Tetragonal Lu2Sc2Cu4O4SeS3 from first principles

Lu2Sc2Cu4O4SeS3 was modelled from LuScCu2O2Se2 (P4mm) by replacing 75% of the Se by S in an ordered pattern.

VASP relaxed the cell in r2SCAN, with PBE PAW potentials (O, S, Sc_sv, Cu, Se, Lu), a 520 eV cutoff, Gaussian smearing of 0.02 eV. That geometry also served for the hybrid HSE06 (VASP). A copy was also relaxed with PBEsol (GPAW).

Computing times, on virtual CPUs of a shared Intel Xeon server
Method | k-points | One run
r2SCAN (VASP) | 5×5×5 | not given
r2SCAN (GPAW) | 5×5×5 | 1.8 h on 8 CPUs
PBEsol (GPAW) | 5×5×5 | 11 min on 8 CPUs
HSE06 (VASP) | 3×3×3 | not given
One run is the wall time to compute the 16-atom cell from scratch, at fixed geometry with those k-points, plus any analysis of its bands, orbitals and charges, which differs between methods.

A machine-learned potential finds that this structure, once disturbed, distorts and gains at least 28 meV per atom. The formation energy's elemental references include the S8 molecule.

data_Lu2Sc2Cu4O4SeS3
_symmetry_space_group_name_H-M 'I4mm'
_symmetry_Int_Tables_number 107
_cell_length_a 5.25
_cell_length_b 5.25
_cell_length_c 16.793
_cell_angle_alpha 90
_cell_angle_beta 90
_cell_angle_gamma 90
loop_
_atom_site_label
_atom_site_fract_x
_atom_site_fract_y
_atom_site_fract_z
O1 0.2502 0.2502 0.4328
Sc1 0 0 0.3754
Sc2 0 0 0.8752
Cu1 0.2449 0.2449 0.1939
S1 0 0.5 0.2792
S2 0 0 0.0954
Se1 0 0 0.5942
Lu1 0 0.5 0.0022

Lu has 4 O at 2.19 Å; Sc has 4 O at 2.09 Å.

Property | r2SCAN | HSE06 | PBEsol
Band gap (eV) | 1.71 | 2.52 | 1.38
Formation energy (eV/atom) | −2.132 | n/a | −1.965
Volume per atom (Å³) | 14.46 | n/a | 14.02
Harmonic-mean electron mass (m_e) | 1.750 | n/a | n/a
Harmonic-mean hole mass (m_e) | 0.79 | n/a | n/a

In r2SCAN the valence edge is mainly Cu d and S p.

At 0 K, the machine-learned potential SevenNet-0 finds it unstable, with imaginary vibration at the zone centre (down to 45i cm⁻¹).